Ni4Zn3Ge (I4/mmm)

The starting structure is a calculated one from the Alexandria database (agm005916192).

We optimised the atoms and lattice with plane-wave r2SCAN in our DFT code, keeping the symmetry. We then ran the hybrid HSE06 (our DFT code) on the result. For comparison we relaxed it with PBEsol (our DFT code) and the machine-learned potential MACE-MPA-0.

Computing times, on virtual CPUs of a shared AMD EPYC server
Method | k-points | One run
r2SCAN (our DFT code) | 9×9×9 | 69 s on 1 CPU
r2SCAN (VASP) | 9×9×9 | not given
PBEsol (our DFT code) | 9×9×9 | 44 s on 1 CPU
r2SCAN (our DFT code, second run) | 9×9×9 | 36 s on 1 CPU
HSE06 (our DFT code) | 9×9×9 | 59 s on 12 CPUs
HISS (our DFT code) | 9×9×9 | 49 s on 12 CPUs
MACE-MPA-0 | n/a | under 1 s on 1 CPU
One run is the wall time to compute the 8-atom cell from scratch, at fixed geometry with those k-points, plus any analysis of its bands, orbitals and charges, which differs between methods.

The properties listed below are for a state with no moment on Ni. HSE06 tends to make a metal's bands too wide and its moments too large, so a GGA is often nearer to measurement. The density of states is a broadened average over interpolated bands, and can be 20% or more from the value at the Fermi level itself.

data_Ni4Zn3Ge
_symmetry_space_group_name_H-M 'I4/mmm'
_symmetry_Int_Tables_number 139
_cell_length_a 3.839
_cell_length_b 3.839
_cell_length_c 12.709
_cell_angle_alpha 90
_cell_angle_beta 90
_cell_angle_gamma 90
loop_
_atom_site_label
_atom_site_fract_x
_atom_site_fract_y
_atom_site_fract_z
Ni1 0 0.5 0.1217
Zn1 0 0 0
Zn2 0 0 0.2477
Ge1 0 0 0.5

Property | r2SCAN | HSE06 | PBEsol | MACE-MPA-0
Formation energy (eV/atom) | −0.237 | n/a | −0.284 | −0.254
Volume per atom (Å³) | 11.71 | n/a | 11.62 | 12.17
Bulk modulus (GPa) | n/a | n/a | 174 | 146
Density of states at E_F (states/eV per atom) | 0.53 | 0.37 | 0.55 | n/a
Highest phonon at Γ (cm⁻¹) | n/a | n/a | 261 | 227

It has no band gap in r2SCAN, and the states at the Fermi level are mainly Ni d. It has none in HSE06 or HISS either.

At 0 K, MACE-MPA-0 finds no imaginary vibration in a supercell of 32 atoms.